Relaxed structures: YSc7N8

One point defect at a time was put into YSc7N8: Sc vacancy (site 1 of 2); Y-on-Sc antisite (site 1 of 2); Y-on-Sc antisite (site 2 of 2). The perfect cell has 32 atoms. Its lattice was held, and the atoms relaxed.

YSc7N8 (Fm-3m), relaxed in BEEF-vdW (VASP):
{"group": "Fm-3m", "cell": {"a": 9.153}, "sites": [["N", "8c", 0.25, 0.25, 0.25], ["N", "24e", 0, 0, 0.2448], ["Sc", "4a", 0, 0, 0], ["Sc", "24d", 0, 0.25, 0.25], ["Y", "4b", 0, 0, 0.5]]}

YSc7N8 (Fm-3m), relaxed in r2SCAN+D3(BJ)-ATM (our DFT code):
{"group": "Fm-3m", "cell": {"a": 9.084}, "sites": [["N", "8c", 0.25, 0.25, 0.25], ["N", "24e", 0, 0, 0.2447], ["Sc", "4a", 0, 0, 0], ["Sc", "24d", 0, 0.25, 0.25], ["Y", "4b", 0, 0, 0.5]]}

YSc7N8 (Fm-3m), relaxed in HSE06 (our DFT code):
{"group": "Fm-3m", "cell": {"a": 9.087}, "sites": [["N", "8c", 0.25, 0.25, 0.25], ["N", "24e", 0, 0, 0.2448], ["Sc", "4a", 0, 0, 0], ["Sc", "24d", 0, 0.25, 0.25], ["Y", "4b", 0, 0, 0.5]]}

YSc7N8 (Fm-3m), relaxed in HISS (our DFT code):
{"group": "Fm-3m", "cell": {"a": 9.069}, "sites": [["N", "8c", 0.25, 0.25, 0.25], ["N", "24e", 0, 0, 0.2448], ["Sc", "4a", 0, 0, 0], ["Sc", "24d", 0, 0.25, 0.25], ["Y", "4b", 0, 0, 0.5]]}

YSc7N8 (Fm-3m), relaxed in LDA (CP2K):
{"group": "Fm-3m", "cell": {"a": 8.97}, "sites": [["N", "8c", 0.25, 0.25, 0.25], ["N", "24e", 0, 0, 0.2445], ["Sc", "4a", 0, 0, 0], ["Sc", "24d", 0, 0.25, 0.25], ["Y", "4b", 0, 0, 0.5]]}

A neutral Sc vacancy (site 1 of 2) in YSc7N8 (Fm-3m), 32-atom cell, spin-polarized, relaxed in r2SCAN (our DFT code):
{"group": "Pmmm", "cell": {"a": 6.439, "b": 6.439, "c": 9.106}, "sites": [["N", "2q", 0, 0, 0.2461], ["N", "2r", 0, 0.5, 0.2344], ["N", "2s", 0.5, 0, 0.2467], ["N", "2t", 0.5, 0.5, 0.2564], ["N", "4y", 0.2457, 0.243, 0], ["N", "4z", 0.2719, 0.241, 0.5], ["Sc", "8A", 0.2471, 0.2536, 0.2542], ["Sc", "1a", 0, 0, 0], ["Sc", "1b", 0.5, 0, 0], ["Sc", "1d", 0.5, 0, 0.5], ["Sc", "1e", 0, 0.5, 0], ["Sc", "1h", 0.5, 0.5, 0.5], ["Y", "1c", 0, 0, 0.5], ["Y", "1f", 0.5, 0.5, 0]]}

A neutral Sc vacancy (site 1 of 2) in YSc7N8 (Fm-3m), 32-atom cell, spin-polarized, relaxed in PBEsol (our DFT code) (doubtful):
{"group": "Pmmm", "cell": {"a": 6.393, "b": 6.393, "c": 9.041}, "sites": [["N", "2q", 0, 0, 0.2461], ["N", "2r", 0, 0.5, 0.2341], ["N", "2s", 0.5, 0, 0.2468], ["N", "2t", 0.5, 0.5, 0.2569], ["N", "4y", 0.2457, 0.243, 0], ["N", "4z", 0.2717, 0.2409, 0.5], ["Sc", "8A", 0.2472, 0.2533, 0.2537], ["Sc", "1a", 0, 0, 0], ["Sc", "1b", 0.5, 0, 0], ["Sc", "1d", 0.5, 0, 0.5], ["Sc", "1e", 0, 0.5, 0], ["Sc", "1h", 0.5, 0.5, 0.5], ["Y", "1c", 0, 0, 0.5], ["Y", "1f", 0.5, 0.5, 0]]}

A neutral Sc vacancy (site 1 of 2) in YSc7N8 (Fm-3m), 32-atom cell, spin-polarized, relaxed in BEEF-vdW (VASP) (doubtful):
{"group": "Pmmm", "cell": {"a": 6.472, "b": 6.472, "c": 9.153}, "sites": [["N", "2q", 0, 0, 0.2464], ["N", "2r", 0, 0.5, 0.2344], ["N", "2s", 0.5, 0, 0.2469], ["N", "2t", 0.5, 0.5, 0.2566], ["N", "4y", 0.2459, 0.2432, 0], ["N", "4z", 0.2712, 0.241, 0.5], ["Sc", "8A", 0.247, 0.2536, 0.2541], ["Sc", "1a", 0, 0, 0], ["Sc", "1b", 0.5, 0, 0], ["Sc", "1d", 0.5, 0, 0.5], ["Sc", "1e", 0, 0.5, 0], ["Sc", "1h", 0.5, 0.5, 0.5], ["Y", "1c", 0, 0, 0.5], ["Y", "1f", 0.5, 0.5, 0]]}

A neutral Sc vacancy (site 1 of 2) in YSc7N8 (Fm-3m), 32-atom cell, spin-polarized, relaxed in r2SCAN+D3(BJ)-ATM (our DFT code):
{"group": "Pmmm", "cell": {"a": 6.423, "b": 6.423, "c": 9.084}, "sites": [["N", "2q", 0, 0, 0.2461], ["N", "2r", 0, 0.5, 0.2347], ["N", "2s", 0.5, 0, 0.2468], ["N", "2t", 0.5, 0.5, 0.2564], ["N", "4y", 0.2457, 0.243, 0], ["N", "4z", 0.2716, 0.2413, 0.5], ["Sc", "8A", 0.2471, 0.2537, 0.2543], ["Sc", "1a", 0, 0, 0], ["Sc", "1b", 0.5, 0, 0], ["Sc", "1d", 0.5, 0, 0.5], ["Sc", "1e", 0, 0.5, 0], ["Sc", "1h", 0.5, 0.5, 0.5], ["Y", "1c", 0, 0, 0.5], ["Y", "1f", 0.5, 0.5, 0]]}

A neutral Y-on-Sc antisite (site 1 of 2) in YSc7N8 (Fm-3m), 32-atom cell, relaxed in r2SCAN (our DFT code):
{"group": "Pmmm", "cell": {"a": 6.439, "b": 6.439, "c": 9.106}, "sites": [["N", "2q", 0, 0, 0.2442], ["N", "2r", 0, 0.5, 0.2424], ["N", "2s", 0.5, 0, 0.2472], ["N", "2t", 0.5, 0.5, 0.2547], ["N", "4y", 0.2456, 0.2437, 0], ["N", "4z", 0.2616, 0.2491, 0.5], ["Sc", "8A", 0.2516, 0.2482, 0.2475], ["Sc", "1a", 0, 0, 0], ["Sc", "1b", 0.5, 0, 0], ["Sc", "1d", 0.5, 0, 0.5], ["Sc", "1e", 0, 0.5, 0], ["Sc", "1h", 0.5, 0.5, 0.5], ["Y", "1c", 0, 0, 0.5], ["Y", "1f", 0.5, 0.5, 0], ["Y", "1g", 0, 0.5, 0.5]]}

A neutral Y-on-Sc antisite (site 1 of 2) in YSc7N8 (Fm-3m), 32-atom cell, relaxed in PBEsol (our DFT code):
{"group": "Pmmm", "cell": {"a": 6.393, "b": 6.393, "c": 9.041}, "sites": [["N", "2q", 0, 0, 0.2439], ["N", "2r", 0, 0.5, 0.2426], ["N", "2s", 0.5, 0, 0.2476], ["N", "2t", 0.5, 0.5, 0.2548], ["N", "4y", 0.2453, 0.2436, 0], ["N", "4z", 0.2619, 0.2492, 0.5], ["Sc", "8A", 0.2516, 0.2482, 0.2476], ["Sc", "1a", 0, 0, 0], ["Sc", "1b", 0.5, 0, 0], ["Sc", "1d", 0.5, 0, 0.5], ["Sc", "1e", 0, 0.5, 0], ["Sc", "1h", 0.5, 0.5, 0.5], ["Y", "1c", 0, 0, 0.5], ["Y", "1f", 0.5, 0.5, 0], ["Y", "1g", 0, 0.5, 0.5]]}

A neutral Y-on-Sc antisite (site 1 of 2) in YSc7N8 (Fm-3m), 32-atom cell, relaxed in BEEF-vdW (VASP):
{"group": "Pmmm", "cell": {"a": 6.472, "b": 6.472, "c": 9.153}, "sites": [["N", "2q", 0, 0, 0.2443], ["N", "2r", 0, 0.5, 0.2426], ["N", "2s", 0.5, 0, 0.2473], ["N", "2t", 0.5, 0.5, 0.2546], ["N", "4y", 0.2457, 0.2439, 0], ["N", "4z", 0.2612, 0.2491, 0.5], ["Sc", "8A", 0.2516, 0.2482, 0.2475], ["Sc", "1a", 0, 0, 0], ["Sc", "1b", 0.5, 0, 0], ["Sc", "1d", 0.5, 0, 0.5], ["Sc", "1e", 0, 0.5, 0], ["Sc", "1h", 0.5, 0.5, 0.5], ["Y", "1c", 0, 0, 0.5], ["Y", "1f", 0.5, 0.5, 0], ["Y", "1g", 0, 0.5, 0.5]]}

A neutral Y-on-Sc antisite (site 1 of 2) in YSc7N8 (Fm-3m), 32-atom cell, relaxed in r2SCAN+D3(BJ)-ATM (our DFT code):
{"group": "Pmmm", "cell": {"a": 6.423, "b": 6.423, "c": 9.084}, "sites": [["N", "2q", 0, 0, 0.2442], ["N", "2r", 0, 0.5, 0.2425], ["N", "2s", 0.5, 0, 0.2472], ["N", "2t", 0.5, 0.5, 0.2547], ["N", "4y", 0.2455, 0.2437, 0], ["N", "4z", 0.2617, 0.2491, 0.5], ["Sc", "8A", 0.2516, 0.2482, 0.2475], ["Sc", "1a", 0, 0, 0], ["Sc", "1b", 0.5, 0, 0], ["Sc", "1d", 0.5, 0, 0.5], ["Sc", "1e", 0, 0.5, 0], ["Sc", "1h", 0.5, 0.5, 0.5], ["Y", "1c", 0, 0, 0.5], ["Y", "1f", 0.5, 0.5, 0], ["Y", "1g", 0, 0.5, 0.5]]}

A neutral Y-on-Sc antisite (site 1 of 2) in YSc7N8 (Fm-3m), 32-atom cell, relaxed in HSE06 (our DFT code):
{"group": "Pmmm", "cell": {"a": 6.425, "b": 6.425, "c": 9.087}, "sites": [["N", "2q", 0, 0, 0.2442], ["N", "2r", 0, 0.5, 0.2426], ["N", "2s", 0.5, 0, 0.2472], ["N", "2t", 0.5, 0.5, 0.2545], ["N", "4y", 0.2457, 0.2438, 0], ["N", "4z", 0.2614, 0.2491, 0.5], ["Sc", "8A", 0.2516, 0.2482, 0.2475], ["Sc", "1a", 0, 0, 0], ["Sc", "1b", 0.5, 0, 0], ["Sc", "1d", 0.5, 0, 0.5], ["Sc", "1e", 0, 0.5, 0], ["Sc", "1h", 0.5, 0.5, 0.5], ["Y", "1c", 0, 0, 0.5], ["Y", "1f", 0.5, 0.5, 0], ["Y", "1g", 0, 0.5, 0.5]]}

A neutral Y-on-Sc antisite (site 1 of 2) in YSc7N8 (Fm-3m), 32-atom cell, relaxed in HISS (our DFT code):
{"group": "Pmmm", "cell": {"a": 6.413, "b": 6.413, "c": 9.069}, "sites": [["N", "2q", 0, 0, 0.2442], ["N", "2r", 0, 0.5, 0.2426], ["N", "2s", 0.5, 0, 0.2472], ["N", "2t", 0.5, 0.5, 0.2545], ["N", "4y", 0.2457, 0.2438, 0], ["N", "4z", 0.2614, 0.249, 0.5], ["Sc", "8A", 0.2516, 0.2482, 0.2475], ["Sc", "1a", 0, 0, 0], ["Sc", "1b", 0.5, 0, 0], ["Sc", "1d", 0.5, 0, 0.5], ["Sc", "1e", 0, 0.5, 0], ["Sc", "1h", 0.5, 0.5, 0.5], ["Y", "1c", 0, 0, 0.5], ["Y", "1f", 0.5, 0.5, 0], ["Y", "1g", 0, 0.5, 0.5]]}

A neutral Y-on-Sc antisite (site 2 of 2) in YSc7N8 (Fm-3m), 32-atom cell, relaxed in r2SCAN (our DFT code):
{"group": "P4/mmm", "cell": {"a": 6.439, "c": 9.106}, "sites": [["N", "2g", 0, 0, 0.2515], ["N", "2h", 0.5, 0.5, 0.2571], ["N", "4i", 0, 0.5, 0.2509], ["N", "4j", 0.2506, 0.2506, 0], ["N", "4k", 0.2559, 0.2559, 0.5], ["Sc", "1d", 0.5, 0.5, 0.5], ["Sc", "2e", 0, 0.5, 0.5], ["Sc", "2f", 0, 0.5, 0], ["Sc", "8r", 0.2516, 0.2516, 0.2524], ["Y", "1a", 0, 0, 0], ["Y", "1b", 0, 0, 0.5], ["Y", "1c", 0.5, 0.5, 0]]}

A neutral Y-on-Sc antisite (site 2 of 2) in YSc7N8 (Fm-3m), 32-atom cell, relaxed in PBEsol (our DFT code):
{"group": "P4/mmm", "cell": {"a": 6.393, "c": 9.041}, "sites": [["N", "2g", 0, 0, 0.2512], ["N", "2h", 0.5, 0.5, 0.257], ["N", "4i", 0, 0.5, 0.251], ["N", "4j", 0.2505, 0.2505, 0], ["N", "4k", 0.256, 0.256, 0.5], ["Sc", "1d", 0.5, 0.5, 0.5], ["Sc", "2e", 0, 0.5, 0.5], ["Sc", "2f", 0, 0.5, 0], ["Sc", "8r", 0.2516, 0.2516, 0.2524], ["Y", "1a", 0, 0, 0], ["Y", "1b", 0, 0, 0.5], ["Y", "1c", 0.5, 0.5, 0]]}

A neutral Y-on-Sc antisite (site 2 of 2) in YSc7N8 (Fm-3m), 32-atom cell, relaxed in BEEF-vdW (VASP):
{"group": "P4/mmm", "cell": {"a": 6.472, "c": 9.153}, "sites": [["N", "2g", 0, 0, 0.2515], ["N", "2h", 0.5, 0.5, 0.257], ["N", "4i", 0, 0.5, 0.2509], ["N", "4j", 0.2505, 0.2505, 0], ["N", "4k", 0.2558, 0.2558, 0.5], ["Sc", "1d", 0.5, 0.5, 0.5], ["Sc", "2e", 0, 0.5, 0.5], ["Sc", "2f", 0, 0.5, 0], ["Sc", "8r", 0.2516, 0.2516, 0.2524], ["Y", "1a", 0, 0, 0], ["Y", "1b", 0, 0, 0.5], ["Y", "1c", 0.5, 0.5, 0]]}

A neutral Y-on-Sc antisite (site 2 of 2) in YSc7N8 (Fm-3m), 32-atom cell, relaxed in r2SCAN+D3(BJ)-ATM (our DFT code):
{"group": "P4/mmm", "cell": {"a": 6.423, "c": 9.084}, "sites": [["N", "2g", 0, 0, 0.2515], ["N", "2h", 0.5, 0.5, 0.2571], ["N", "4i", 0, 0.5, 0.2509], ["N", "4j", 0.2506, 0.2506, 0], ["N", "4k", 0.256, 0.256, 0.5], ["Sc", "1d", 0.5, 0.5, 0.5], ["Sc", "2e", 0, 0.5, 0.5], ["Sc", "2f", 0, 0.5, 0], ["Sc", "8r", 0.2516, 0.2516, 0.2523], ["Y", "1a", 0, 0, 0], ["Y", "1b", 0, 0, 0.5], ["Y", "1c", 0.5, 0.5, 0]]}

A neutral Y-on-Sc antisite (site 2 of 2) in YSc7N8 (Fm-3m), 32-atom cell, relaxed in HSE06 (our DFT code):
{"group": "P4/mmm", "cell": {"a": 6.425, "c": 9.087}, "sites": [["N", "2g", 0, 0, 0.2515], ["N", "2h", 0.5, 0.5, 0.257], ["N", "4i", 0, 0.5, 0.251], ["N", "4j", 0.2506, 0.2506, 0], ["N", "4k", 0.2558, 0.2558, 0.5], ["Sc", "1d", 0.5, 0.5, 0.5], ["Sc", "2e", 0, 0.5, 0.5], ["Sc", "2f", 0, 0.5, 0], ["Sc", "8r", 0.2516, 0.2516, 0.2523], ["Y", "1a", 0, 0, 0], ["Y", "1b", 0, 0, 0.5], ["Y", "1c", 0.5, 0.5, 0]]}

A neutral Y-on-Sc antisite (site 2 of 2) in YSc7N8 (Fm-3m), 32-atom cell, relaxed in HISS (our DFT code):
{"group": "P4/mmm", "cell": {"a": 6.413, "c": 9.069}, "sites": [["N", "2g", 0, 0, 0.2515], ["N", "2h", 0.5, 0.5, 0.257], ["N", "4i", 0, 0.5, 0.251], ["N", "4j", 0.2506, 0.2506, 0], ["N", "4k", 0.2558, 0.2558, 0.5], ["Sc", "1d", 0.5, 0.5, 0.5], ["Sc", "2e", 0, 0.5, 0.5], ["Sc", "2f", 0, 0.5, 0], ["Sc", "8r", 0.2516, 0.2516, 0.2523], ["Y", "1a", 0, 0, 0], ["Y", "1b", 0, 0, 0.5], ["Y", "1c", 0.5, 0.5, 0]]}

A neutral Y-on-Sc antisite (site 2 of 2) in YSc7N8 (Fm-3m), 32-atom cell, relaxed in LDA (CP2K):
{"group": "P4/mmm", "cell": {"a": 6.343, "c": 8.97}, "sites": [["N", "2g", 0, 0, 0.2512], ["N", "2h", 0.5, 0.5, 0.257], ["N", "4i", 0, 0.5, 0.2509], ["N", "4j", 0.2505, 0.2505, 0], ["N", "4k", 0.256, 0.256, 0.5], ["Sc", "1d", 0.5, 0.5, 0.5], ["Sc", "2e", 0, 0.5, 0.5], ["Sc", "2f", 0, 0.5, 0], ["Sc", "8r", 0.2516, 0.2516, 0.2524], ["Y", "1a", 0, 0, 0], ["Y", "1b", 0, 0, 0.5], ["Y", "1c", 0.5, 0.5, 0]]}
